Crystal record: ZrTiCl8 (P-1)

This crystal was derived from HfCl4 (P2/c) by replacing Hf by Ti, then making a 2 + 2 superlattice of Ti and Zr (001) planes.

How was it computed?
Structure relaxed by PBE+D3(BJ) in the program GPAW. Relaxed separately: the machine-learned potential MACE-MPA-0+D3(BJ).

Computing times, on virtual CPUs of a shared server
Method | k-points | One run
PBE+D3(BJ) (GPAW) | 4×3×2 | 3.8 min on 8 CPUs
MACE-MPA-0+D3(BJ) | n/a | under 1 s on 1 CPU
One run is the wall time to compute the 20-atom cell from scratch, at fixed geometry with those k-points, plus any analysis of its bands, orbitals and charges, which differs between methods.

Where are the atoms?
Triclinic, P-1 (No. 2), with a = 6.208 Å, b = 7.289 Å, c = 11.716 Å, α = 89.7°, β = 78.4°, γ = 89.7°
Cl 2i (0.031, 0.391, 0.2447), 2i (0.490, 0.606, 0.2428), 2i (0.236, 0.391, 0.4995), 2i (0.276, 0.609, 0.0014), 2i (0.247, 0.147, 0.0110), 2i (0.732, 0.129, 0.5091), 2i (0.512, 0.146, 0.2345), 2i (0.015, 0.128, 0.7474)
Zr 2i (0.129, 0.668, 0.3714)
Ti 2i (0.380, 0.338, 0.1219)

Zr has 6 Cl at 2.33 to 2.67 Å; Ti has 6 Cl at 2.19 to 2.59 Å.

What is known of its stability?
At 0 K, MACE-MPA-0+D3(BJ) finds no imaginary vibration in a supercell of 80 atoms.

What does the calculation predict?
Method | Band gap (eV) | Formation energy (eV/atom) | Volume per atom (Å³) | Bulk modulus (GPa)
PBE+D3(BJ) | 2.50 | −1.813 | 25.97 | n/a
MACE-MPA-0+D3(BJ) | n/a | −1.884 | 27.14 | 14

In PBE+D3(BJ) the gap is nearly direct in this ordered cell; the valence edge is mainly Cl p; the conduction edge is mainly Ti d. Local-orbital LDA in the program CP2K disagrees on the volume per atom, giving 23.60 Å³. mBJ in the program VASP has no result, as it failed a test of convergence.